Relaxed structures: PdSe2

A uniaxial stress strained PdSe2 along [110]. Positive strain is tensile. The atoms and the rest of the lattice relaxed, so that the only stress is the imposed one.

PdSe2 (Pa-3), -0.8% uniaxial strain along [110], relaxed in PBEsol (VASP):
{"group": "P2_1/c", "cell": {"a": 6.135, "b": 6.177, "c": 6.135, "beta": 90.59}, "sites": [["Pd", "2a", 0, 0, 0], ["Pd", "2d", 0.5, 0, 0.5], ["Se", "4e", 0.1158, 0.1154, 0.6158], ["Se", "4e", 0.3849, 0.6157, 0.6149]]}

PdSe2 (Pa-3), -1.6% uniaxial strain along [110], relaxed in PBEsol (VASP):
{"group": "P2_1/c", "cell": {"a": 6.117, "b": 6.203, "c": 6.116, "beta": 91.17}, "sites": [["Pd", "2a", 0, 0, 0], ["Pd", "2d", 0.5, 0, 0.5], ["Se", "4e", 0.1162, 0.1154, 0.6162], ["Se", "4e", 0.3852, 0.6161, 0.6144]]}

PdSe2 (Pa-3), -2.4% uniaxial strain along [110], relaxed in PBEsol (VASP):
{"group": "P2_1/c", "cell": {"a": 6.1, "b": 6.23, "c": 6.098, "beta": 91.76}, "sites": [["Pd", "2a", 0, 0, 0], ["Pd", "2d", 0.5, 0, 0.5], ["Se", "4e", 0.1166, 0.1153, 0.6167], ["Se", "4e", 0.3855, 0.6165, 0.6139]]}

PdSe2 (Pa-3), -2.4% uniaxial strain along [110], other dimensions held, relaxed in PBEsol (VASP):
{"group": "P2_1/c", "cell": {"a": 6.079, "b": 6.152, "c": 6.079, "beta": 91.39}, "sites": [["Pd", "2a", 0, 0, 0], ["Pd", "2d", 0.5, 0, 0.5], ["Se", "4e", 0.1176, 0.6167, 0.1177], ["Se", "4e", 0.3841, 0.1178, 0.1154]]}
